Relaxed structures: Hf3Pt2SSe9

A uniaxial stress strained Hf3Pt2SSe9 along [1-100]. Positive strain is tensile. The atoms and the rest of the lattice relaxed, so that the only stress is the imposed one.

Hf3Pt2SSe9 (P3m1), -1% uniaxial strain along [1-100], relaxed in r2SCAN+rVV10 (our DFT code):
{"group": "Cm", "cell": {"a": 6.376, "b": 3.728, "c": 29.662, "beta": 90.32}, "sites": [["Hf", "2a", 0.0006, 0, 0.395], ["Hf", "2a", 0.4996, 0.5, 0.6056], ["Hf", "2a", 0.4997, 0.5, 0.9963], ["Pt", "2a", 0.0011, 0, 0.1961], ["Pt", "2a", 0.4988, 0.5, 0.8044], ["S", "2a", 0.333, 0, 0.9497], ["Se", "2a", 0.1652, 0.5, 0.8487], ["Se", "2a", 0.1667, 0.5, 0.6589], ["Se", "2a", 0.1671, 0.5, 0.0503], ["Se", "2a", 0.1675, 0.5, 0.4483], ["Se", "2a", 0.1676, 0.5, 0.2404], ["Se", "2a", 0.3323, 0, 0.7602], ["Se", "2a", 0.3327, 0, 0.5524], ["Se", "2a", 0.3335, 0, 0.3417], ["Se", "2a", 0.3346, 0, 0.1519]]}

Hf3Pt2SSe9 (P3m1), -1% uniaxial strain along [1-100], relaxed in rVV10 (VASP):
{"group": "Cm", "cell": {"a": 6.488, "b": 3.793, "c": 29.567, "beta": 90.32}, "sites": [["Hf", "2a", 0.0003, 0, 0.6057], ["Hf", "2a", 0.4997, 0.5, 0.9959], ["Hf", "2a", 0.4998, 0.5, 0.395], ["Pt", "2a", 0, 0, 0.8047], ["Pt", "2a", 0.5, 0.5, 0.1959], ["S", "2a", 0.333, 0, 0.9492], ["Se", "2a", 0.1665, 0.5, 0.2416], ["Se", "2a", 0.1665, 0.5, 0.8504], ["Se", "2a", 0.1666, 0.5, 0.4491], ["Se", "2a", 0.1672, 0.5, 0.051], ["Se", "2a", 0.1675, 0.5, 0.6599], ["Se", "2a", 0.3326, 0, 0.3407], ["Se", "2a", 0.3334, 0, 0.5516], ["Se", "2a", 0.3334, 0, 0.1502], ["Se", "2a", 0.3335, 0, 0.7591]]}

Hf3Pt2SSe9 (P3m1), -0.5% uniaxial strain along [1-100], relaxed in r2SCAN+rVV10 (our DFT code):
{"group": "Cm", "cell": {"a": 6.408, "b": 3.723, "c": 29.615, "beta": 90.16}, "sites": [["Hf", "2a", 0.001, 0, 0.3949], ["Hf", "2a", 0.4992, 0.5, 0.6057], ["Hf", "2a", 0.4997, 0.5, 0.9964], ["Pt", "2a", 0.0013, 0, 0.1961], ["Pt", "2a", 0.4986, 0.5, 0.8045], ["S", "2a", 0.333, 0, 0.9498], ["Se", "2a", 0.1652, 0.5, 0.8487], ["Se", "2a", 0.1661, 0.5, 0.6589], ["Se", "2a", 0.1668, 0.5, 0.0503], ["Se", "2a", 0.1678, 0.5, 0.4482], ["Se", "2a", 0.1678, 0.5, 0.2403], ["Se", "2a", 0.3321, 0, 0.7603], ["Se", "2a", 0.3325, 0, 0.5524], ["Se", "2a", 0.3342, 0, 0.3417], ["Se", "2a", 0.3347, 0, 0.1519]]}

Hf3Pt2SSe9 (P3m1), -0.5% uniaxial strain along [1-100], relaxed in rVV10 (our DFT code):
{"group": "Cm", "cell": {"a": 6.512, "b": 3.783, "c": 29.466, "beta": 90.14}, "sites": [["Hf", "2a", 0.0001, 0, 0.3948], ["Hf", "2a", 0.4998, 0.5, 0.9961], ["Hf", "2a", 0.4999, 0.5, 0.6058], ["Pt", "2a", 0.0003, 0, 0.1959], ["Pt", "2a", 0.4997, 0.5, 0.8047], ["S", "2a", 0.3332, 0, 0.9492], ["Se", "2a", 0.1663, 0.5, 0.8502], ["Se", "2a", 0.1668, 0.5, 0.2414], ["Se", "2a", 0.1668, 0.5, 0.449], ["Se", "2a", 0.1668, 0.5, 0.6601], ["Se", "2a", 0.1669, 0.5, 0.0512], ["Se", "2a", 0.3331, 0, 0.7592], ["Se", "2a", 0.3332, 0, 0.3405], ["Se", "2a", 0.3332, 0, 0.5516], ["Se", "2a", 0.3337, 0, 0.1504]]}

Hf3Pt2SSe9 (P3m1), +0.5% uniaxial strain along [1-100], relaxed in r2SCAN+rVV10 (our DFT code):
{"group": "Cm", "cell": {"a": 6.473, "b": 3.715, "c": 29.52, "beta": 90.14}, "sites": [["Hf", "2a", 0.0002, 0, 0.9964], ["Hf", "2a", 0.0012, 0, 0.6058], ["Hf", "2a", 0.4985, 0.5, 0.3948], ["Pt", "2a", 0.0014, 0, 0.8046], ["Pt", "2a", 0.4986, 0.5, 0.196], ["S", "2a", 0.1668, 0.5, 0.9499], ["Se", "2a", 0.165, 0.5, 0.3415], ["Se", "2a", 0.1654, 0.5, 0.152], ["Se", "2a", 0.1677, 0.5, 0.5526], ["Se", "2a", 0.1682, 0.5, 0.7606], ["Se", "2a", 0.3319, 0, 0.24], ["Se", "2a", 0.3319, 0, 0.448], ["Se", "2a", 0.3338, 0, 0.0503], ["Se", "2a", 0.3346, 0, 0.8486], ["Se", "2a", 0.3347, 0, 0.659]]}

Hf3Pt2SSe9 (P3m1), +0.5% uniaxial strain along [1-100], relaxed in rVV10 (our DFT code):
{"group": "Cm", "cell": {"a": 6.578, "b": 3.775, "c": 29.37, "beta": 90.14}, "sites": [["Hf", "2a", 0.0005, 0, 0.6059], ["Hf", "2a", 0.4994, 0.5, 0.3947], ["Hf", "2a", 0.4999, 0.5, 0.996], ["Pt", "2a", 0.0006, 0, 0.8048], ["Pt", "2a", 0.4994, 0.5, 0.1958], ["S", "2a", 0.1667, 0.5, 0.9493], ["Se", "2a", 0.1658, 0.5, 0.3404], ["Se", "2a", 0.1662, 0.5, 0.1504], ["Se", "2a", 0.1672, 0.5, 0.5518], ["Se", "2a", 0.1674, 0.5, 0.7594], ["Se", "2a", 0.3326, 0, 0.2412], ["Se", "2a", 0.3327, 0, 0.4488], ["Se", "2a", 0.3336, 0, 0.0512], ["Se", "2a", 0.3338, 0, 0.8502], ["Se", "2a", 0.3341, 0, 0.6602]]}

Hf3Pt2SSe9 (P3m1), +1% uniaxial strain along [1-100], relaxed in r2SCAN+rVV10 (our DFT code):
{"group": "Cm", "cell": {"a": 6.505, "b": 3.711, "c": 29.473, "beta": 90.26}, "sites": [["Hf", "2a", 0.0002, 0, 0.9964], ["Hf", "2a", 0.0015, 0, 0.6059], ["Hf", "2a", 0.498, 0.5, 0.3947], ["Pt", "2a", 0.0017, 0, 0.8046], ["Pt", "2a", 0.4984, 0.5, 0.1959], ["S", "2a", 0.1669, 0.5, 0.9499], ["Se", "2a", 0.1644, 0.5, 0.3415], ["Se", "2a", 0.1654, 0.5, 0.152], ["Se", "2a", 0.168, 0.5, 0.5527], ["Se", "2a", 0.1686, 0.5, 0.7607], ["Se", "2a", 0.3315, 0, 0.2399], ["Se", "2a", 0.3315, 0, 0.4479], ["Se", "2a", 0.334, 0, 0.0503], ["Se", "2a", 0.3347, 0, 0.8486], ["Se", "2a", 0.3351, 0, 0.6591]]}

Hf3Pt2SSe9 (P3m1), +1% uniaxial strain along [1-100], relaxed in rVV10 (our DFT code):
{"group": "Cm", "cell": {"a": 6.611, "b": 3.77, "c": 29.321, "beta": 90.26}, "sites": [["Hf", "2a", 0.0008, 0, 0.606], ["Hf", "2a", 0.4991, 0.5, 0.3946], ["Hf", "2a", 0.4998, 0.5, 0.996], ["Pt", "2a", 0.0007, 0, 0.8048], ["Pt", "2a", 0.4993, 0.5, 0.1958], ["S", "2a", 0.1666, 0.5, 0.9493], ["Se", "2a", 0.1654, 0.5, 0.3403], ["Se", "2a", 0.1662, 0.5, 0.1504], ["Se", "2a", 0.1674, 0.5, 0.5518], ["Se", "2a", 0.1677, 0.5, 0.7595], ["Se", "2a", 0.3324, 0, 0.2411], ["Se", "2a", 0.3325, 0, 0.4487], ["Se", "2a", 0.3338, 0, 0.8502], ["Se", "2a", 0.3338, 0, 0.0512], ["Se", "2a", 0.3345, 0, 0.6603]]}

Hf3Pt2SSe9 (P3m1), +1% uniaxial strain along [1-100], other dimensions held, relaxed in r2SCAN+rVV10 (our DFT code):
{"group": "Cm", "cell": {"a": 6.505, "b": 3.718, "c": 29.574, "beta": 90.0}, "sites": [["Hf", "2a", 0.0012, 0, 0.6058], ["Hf", "2a", 0.4993, 0.5, 0.9963], ["Hf", "2a", 0.4997, 0.5, 0.3948], ["Pt", "2a", 0.0004, 0, 0.8045], ["Pt", "2a", 0.4993, 0.5, 0.1961], ["S", "2a", 0.1668, 0.5, 0.9501], ["Se", "2a", 0.1669, 0.5, 0.1523], ["Se", "2a", 0.167, 0.5, 0.3418], ["Se", "2a", 0.1681, 0.5, 0.7607], ["Se", "2a", 0.1686, 0.5, 0.5528], ["Se", "2a", 0.3317, 0, 0.2399], ["Se", "2a", 0.3322, 0, 0.0501], ["Se", "2a", 0.3323, 0, 0.4477], ["Se", "2a", 0.3328, 0, 0.8483], ["Se", "2a", 0.3338, 0, 0.6588]]}

Hf3Pt2SSe9 (P3m1), +1% uniaxial strain along [1-100], other dimensions held, relaxed in rVV10 (our DFT code):
{"group": "Cm", "cell": {"a": 6.611, "b": 3.779, "c": 29.415, "beta": 90.0}, "sites": [["Hf", "2a", 0.0001, 0, 0.606], ["Hf", "2a", 0.0007, 0, 0.996], ["Hf", "2a", 0.499, 0.5, 0.3946], ["Pt", "2a", 0.0001, 0, 0.1958], ["Pt", "2a", 0.5, 0.5, 0.8048], ["S", "2a", 0.1682, 0.5, 0.9495], ["Se", "2a", 0.1662, 0.5, 0.3405], ["Se", "2a", 0.1676, 0.5, 0.7596], ["Se", "2a", 0.1676, 0.5, 0.552], ["Se", "2a", 0.1677, 0.5, 0.1506], ["Se", "2a", 0.3315, 0, 0.4485], ["Se", "2a", 0.3324, 0, 0.85], ["Se", "2a", 0.3325, 0, 0.241], ["Se", "2a", 0.3329, 0, 0.66], ["Se", "2a", 0.3338, 0, 0.051]]}
